Relaxed structures: HfZrO4

Biaxial strain was applied to HfZrO4 in the (001) plane. Positive strain is tensile. Indices refer to the conventional cell of the ordered crystal (Pmmn). On the tetragonal axes of the simpler crystal in which Zr and Hf aren't told apart, (001) is of the type {001}. The atoms and the rest of the lattice relaxed, so that the only stress is the imposed one.

HfZrO4 (Pmmn), -1% biaxial strain in the (001) plane, relaxed in PBEsol (VASP):
{"group": "Pmmn", "origin": 2, "cell": {"a": 3.533, "b": 3.534, "c": 10.355}, "sites": [["Hf", "2a", 0.25, 0.25, 0.1241], ["O", "2b", 0.25, 0.75, 0.0233], ["O", "2b", 0.25, 0.75, 0.2712], ["O", "2b", 0.25, 0.75, 0.5231], ["O", "2b", 0.25, 0.75, 0.7751], ["Zr", "2a", 0.25, 0.25, 0.6259]]}

HfZrO4 (Pmmn), -2% biaxial strain in the (001) plane, relaxed in PBEsol (VASP):
{"group": "Pmmn", "origin": 2, "cell": {"a": 3.498, "b": 3.498, "c": 10.407}, "sites": [["Hf", "2a", 0.25, 0.25, 0.1241], ["O", "2b", 0.25, 0.75, 0.0228], ["O", "2b", 0.25, 0.75, 0.2707], ["O", "2b", 0.25, 0.75, 0.5226], ["O", "2b", 0.25, 0.75, 0.7747], ["Zr", "2a", 0.25, 0.25, 0.6259]]}

HfZrO4 (Pmmn), -3% biaxial strain in the (001) plane, relaxed in PBEsol (VASP):
{"group": "Pmmn", "origin": 2, "cell": {"a": 3.462, "b": 3.462, "c": 10.467}, "sites": [["Hf", "2a", 0.25, 0.25, 0.1241], ["O", "2b", 0.25, 0.75, 0.0225], ["O", "2b", 0.25, 0.75, 0.2704], ["O", "2b", 0.25, 0.75, 0.5224], ["O", "2b", 0.25, 0.75, 0.7744], ["Zr", "2a", 0.25, 0.25, 0.6259]]}

HfZrO4 (Pmmn), -3% biaxial strain in the (001) plane, other dimensions held, relaxed in PBEsol (VASP):
{"group": "Pmmn", "origin": 2, "cell": {"a": 3.462, "b": 3.462, "c": 10.308}, "sites": [["Hf", "2a", 0.25, 0.25, 0.1241], ["O", "2b", 0.25, 0.75, 0.0199], ["O", "2b", 0.25, 0.75, 0.2678], ["O", "2b", 0.25, 0.75, 0.5197], ["O", "2b", 0.25, 0.75, 0.7717], ["Zr", "2a", 0.25, 0.25, 0.6259]]}
